Relaxed structures: TaCoNiAl

Films of TaCoNiAl with (110) faces were cut to different thicknesses. Each has the bulk's composition, and bare surfaces. The in-plane lattice was held at the bulk's, and all atoms relaxed.

TaCoNiAl (F-43m), relaxed in r2SCAN:
{"group": "F-43m", "cell": {"a": 5.912}, "sites": [["Al", "4b", 0, 0, 0.5], ["Co", "4c", 0.25, 0.25, 0.25], ["Ni", "4d", 0.25, 0.25, 0.75], ["Ta", "4a", 0, 0, 0]]}

The (110) surface of TaCoNiAl (F-43m), 4.2 Å film, relaxed in r2SCAN:
8
Lattice="5.9125 0 0 0 4.1807 0 0 0 15.0851" pbc="T T F"
Al 5.881 2.09 6.443
Ta 2.968 2.09 6.522
Ni 1.471 0 6.61
Co 4.461 0 6.707
Co 1.504 2.09 8.378
Ni 4.428 2.09 8.475
Ta 0.012 0 8.563
Al 2.925 0 8.642

The (110) surface of TaCoNiAl (F-43m), 4.2 Å film, relaxed in PBEsol:
8
Lattice="5.8975 0 0 0 4.1702 0 0 0 15.0851" pbc="T T F"
Al 5.866 2.085 6.438
Ta 2.963 2.085 6.533
Ni 1.47 0 6.608
Co 4.444 0 6.713
Co 1.496 2.085 8.372
Ni 4.419 2.085 8.477
Ta 0.014 0 8.552
Al 2.918 0 8.647

The (110) surface of TaCoNiAl (F-43m), 6.3 Å film, relaxed in r2SCAN:
12
Lattice="5.9125 0 0 0 4.1807 0 0 0 17.1702" pbc="T T F"
Ta 2.964 2.09 6.487
Al 5.876 2.09 6.48
Ni 1.499 0 6.632
Co 4.426 0 6.668
Ta 0 0 8.585
Al 2.967 0 8.585
Co 1.6 2.09 8.585
Ni 4.337 2.09 8.585
Ni 1.499 0 10.538
Co 4.426 0 10.502
Ta 2.964 2.09 10.683
Al 5.876 2.09 10.69

The (110) surface of TaCoNiAl (F-43m), 6.3 Å film, relaxed in PBEsol:
12
Lattice="5.8975 0 0 0 4.1702 0 0 0 17.1702" pbc="T T F"
Ta 2.955 2.085 6.498
Al 5.864 2.085 6.482
Ni 1.486 0 6.626
Co 4.419 0 6.668
Al 2.958 0 8.585
Ta 5.896 0 8.585
Co 1.601 2.085 8.585
Ni 4.328 2.085 8.585
Ni 1.486 0 10.544
Co 4.419 0 10.502
Ta 2.955 2.085 10.672
Al 5.864 2.085 10.688

The (110) surface of TaCoNiAl (F-43m), 8.3 Å film, relaxed in r2SCAN:
16
Lattice="5.9125 0 0 0 4.1807 0 0 0 19.2553" pbc="T T F"
Ta 2.969 2.09 6.483
Al 5.879 2.09 6.453
Ni 1.495 0 6.63
Co 4.433 0 6.674
Co 1.55 2.09 8.532
Ni 4.37 2.09 8.542
Al 2.959 0 8.61
Ta 5.907 0 8.578
Al 0.003 2.09 10.646
Ni 1.414 0 10.713
Co 4.506 0 10.723
Ta 2.951 2.09 10.677
Co 1.477 2.09 12.581
Ni 4.451 2.09 12.625
Ta 0.012 0 12.773
Al 2.923 0 12.802

The (110) surface of TaCoNiAl (F-43m), 8.3 Å film, relaxed in PBEsol:
16
Lattice="5.8975 0 0 0 4.1702 0 0 0 19.2553" pbc="T T F"
Ta 2.96 2.085 6.492
Al 5.866 2.085 6.456
Ni 1.488 0 6.631
Co 4.421 0 6.681
Co 1.546 2.085 8.53
Ni 4.362 2.085 8.542
Al 2.951 0 8.617
Ta 5.894 0 8.579
Al 0.002 2.085 10.638
Ni 1.413 0 10.713
Co 4.495 0 10.725
Ta 2.945 2.085 10.676
Co 1.472 2.085 12.574
Ni 4.437 2.085 12.624
Ta 0.011 0 12.763
Al 2.918 0 12.799
